Relaxed structures: TaAu5

The outermost plane of Au on both faces of a (10-10) film of TaAu5 was replaced by Cu, Pd or Hg. The film has 18 atoms in its cell. They relaxed, at the in-plane lattice that an earlier step gave it.

A (10-10) film of TaAu5, about 13 Å thick ({11-20} on the underlying hexagonal axes), relaxed in PBEsol:
18
Lattice="4.9311 0 0 0 4.8196 0 0 0 24.3831" pbc="T T F"
Au 1.516 2.41 6.542
Au 0.108 0 6.618
Au 3.959 2.41 7.706
Ta 2.479 0 7.962
Au 1.709 2.41 9.31
Au 0.011 0 9.392
Au 2.488 0 10.777
Au 4.175 2.41 10.796
Ta 0.02 0 12.192
Au 1.61 2.41 12.192
Au 2.488 0 13.606
Au 4.175 2.41 13.587
Au 0.011 0 14.991
Au 1.709 2.41 15.073
Ta 2.479 0 16.421
Au 3.959 2.41 16.677
Au 0.108 0 17.765
Au 1.516 2.41 17.841

A (10-10) film of TaAu5, about 13 Å thick ({11-20} on the underlying hexagonal axes), with Cu for the outermost Au, relaxed in PBEsol:
18
Lattice="4.9311 0 0 0 4.8196 0 0 0 24.298" pbc="T T F"
Cu 0.135 0 6.774
Cu 1.345 2.41 6.788
Au 3.859 2.41 7.362
Ta 2.477 0 7.945
Au 0.023 0 9.324
Au 1.802 2.41 9.266
Au 2.522 0 10.74
Au 4.24 2.41 10.739
Ta 0.053 0 12.149
Au 1.659 2.41 12.149
Au 2.522 0 13.558
Au 4.24 2.41 13.559
Au 0.023 0 14.974
Au 1.802 2.41 15.032
Ta 2.477 0 16.353
Au 3.859 2.41 16.936
Cu 0.135 0 17.524
Cu 1.345 2.41 17.51

A (10-10) film of TaAu5, about 13 Å thick ({11-20} on the underlying hexagonal axes), with Pd for the outermost Au, relaxed in PBEsol:
18
Lattice="4.9311 0 0 0 4.8196 0 0 0 24.298" pbc="T T F"
Pd 0.052 0 6.66
Pd 1.515 2.41 6.709
Au 3.989 2.41 7.605
Ta 2.469 0 7.89
Au 4.927 0 9.336
Au 1.768 2.41 9.315
Au 2.479 0 10.726
Au 4.188 2.41 10.75
Ta 0.002 0 12.149
Au 1.603 2.41 12.149
Au 4.188 2.41 13.548
Au 2.479 0 13.572
Au 4.927 0 14.962
Au 1.768 2.41 14.983
Ta 2.469 0 16.408
Au 3.989 2.41 16.693
Pd 0.052 0 17.638
Pd 1.515 2.41 17.589

A (10-10) film of TaAu5, about 13 Å thick ({11-20} on the underlying hexagonal axes), with Hg for the outermost Au, relaxed in PBEsol:
18
Lattice="4.9311 0 0 0 4.8196 0 0 0 24.298" pbc="T T F"
Hg 1.664 2.41 6.169
Hg 0.067 0 6.376
Au 3.998 2.41 7.702
Ta 2.524 0 7.949
Au 1.631 2.41 9.136
Au 0.023 0 9.331
Au 2.468 0 10.741
Au 4.109 2.41 10.747
Ta 0.005 0 12.149
Au 1.546 2.41 12.149
Au 2.468 0 13.557
Au 4.109 2.41 13.551
Au 0.023 0 14.967
Au 1.631 2.41 15.162
Ta 2.524 0 16.349
Au 3.998 2.41 16.596
Hg 0.067 0 17.922
Hg 1.664 2.41 18.129
